Relaxed structures: Pb2ZrSnO6

Biaxial strain was applied to Pb2ZrSnO6 in the (100) plane. Positive strain is tensile. Indices refer to the conventional cell of the ordered crystal (Amm2). The atoms and the rest of the lattice relaxed, so that the only stress is the imposed one.

Pb2ZrSnO6 (Amm2), -1% biaxial strain in the (100) plane, relaxed in r2SCAN (VASP):
{"group": "Amm2", "cell": {"a": 8.257, "b": 5.797, "c": 5.879}, "sites": [["O", "4c", 0.2538, 0, 0.4389], ["O", "4d", 0, 0.2332, 0.1956], ["O", "4e", 0.5, 0.2326, 0.1944], ["Pb", "4c", 0.2537, 0, 0.0283], ["Sn", "2b", 0.5, 0, 0.4717], ["Zr", "2a", 0, 0, 0.4781]]}

Pb2ZrSnO6 (Amm2), -1% biaxial strain in the (100) plane, relaxed in PBEsol (VASP):
{"group": "Amm2", "cell": {"a": 8.225, "b": 5.783, "c": 5.865}, "sites": [["O", "4c", 0.2529, 0, 0.4487], ["O", "4d", 0, 0.2323, 0.2045], ["O", "4e", 0.5, 0.2306, 0.2019], ["Pb", "4c", 0.2528, 0, 0.0371], ["Sn", "2b", 0.5, 0, 0.4813], ["Zr", "2a", 0, 0, 0.4874]]}

Pb2ZrSnO6 (Amm2), -2% biaxial strain in the (100) plane, relaxed in r2SCAN (VASP):
{"group": "Amm2", "cell": {"a": 8.311, "b": 5.739, "c": 5.82}, "sites": [["O", "4c", 0.2538, 0, 0.4409], ["O", "4d", 0, 0.2321, 0.1954], ["O", "4e", 0.5, 0.2331, 0.1959], ["Pb", "4c", 0.2537, 0, 0.0257], ["Sn", "2b", 0.5, 0, 0.4713], ["Zr", "2a", 0, 0, 0.4771]]}

Pb2ZrSnO6 (Amm2), -2% biaxial strain in the (100) plane, relaxed in PBEsol (VASP):
{"group": "Amm2", "cell": {"a": 8.277, "b": 5.725, "c": 5.806}, "sites": [["O", "4c", 0.2529, 0, 0.4419], ["O", "4d", 0, 0.2312, 0.1952], ["O", "4e", 0.5, 0.231, 0.1945], ["Pb", "4c", 0.2529, 0, 0.0256], ["Sn", "2b", 0.5, 0, 0.4722], ["Zr", "2a", 0, 0, 0.4776]]}

Pb2ZrSnO6 (Amm2), -3% biaxial strain in the (100) plane, relaxed in r2SCAN (VASP):
{"group": "Amm2", "cell": {"a": 8.367, "b": 5.68, "c": 5.76}, "sites": [["O", "4c", 0.2538, 0, 0.4517], ["O", "4d", 0, 0.2309, 0.2038], ["O", "4e", 0.5, 0.2335, 0.2063], ["Pb", "4c", 0.2537, 0, 0.0321], ["Sn", "2b", 0.5, 0, 0.4801], ["Zr", "2a", 0, 0, 0.4854]]}

Pb2ZrSnO6 (Amm2), -3% biaxial strain in the (100) plane, relaxed in PBEsol (VASP):
{"group": "Amm2", "cell": {"a": 8.332, "b": 5.666, "c": 5.747}, "sites": [["O", "4c", 0.2528, 0, 0.4528], ["O", "4d", 0, 0.2298, 0.2034], ["O", "4e", 0.5, 0.2313, 0.2049], ["Pb", "4c", 0.2529, 0, 0.032], ["Sn", "2b", 0.5, 0, 0.481], ["Zr", "2a", 0, 0, 0.486]]}

Pb2ZrSnO6 (Amm2), -3% biaxial strain in the (100) plane, other dimensions held, relaxed in r2SCAN (VASP):
{"group": "Amm2", "cell": {"a": 8.206, "b": 5.68, "c": 5.76}, "sites": [["O", "4c", 0.2536, 0, 0.4513], ["O", "4d", 0, 0.2308, 0.205], ["O", "4e", 0.5, 0.2342, 0.2075], ["Pb", "4c", 0.2533, 0, 0.0288], ["Sn", "2b", 0.5, 0, 0.4808], ["Zr", "2a", 0, 0, 0.487]]}

Pb2ZrSnO6 (Amm2), -3% biaxial strain in the (100) plane, other dimensions held, relaxed in PBEsol (VASP):
{"group": "Amm2", "cell": {"a": 8.175, "b": 5.666, "c": 5.747}, "sites": [["O", "4c", 0.2528, 0, 0.4522], ["O", "4d", 0, 0.2297, 0.2047], ["O", "4e", 0.5, 0.2322, 0.2062], ["Pb", "4c", 0.2527, 0, 0.0286], ["Sn", "2b", 0.5, 0, 0.4818], ["Zr", "2a", 0, 0, 0.4877]]}
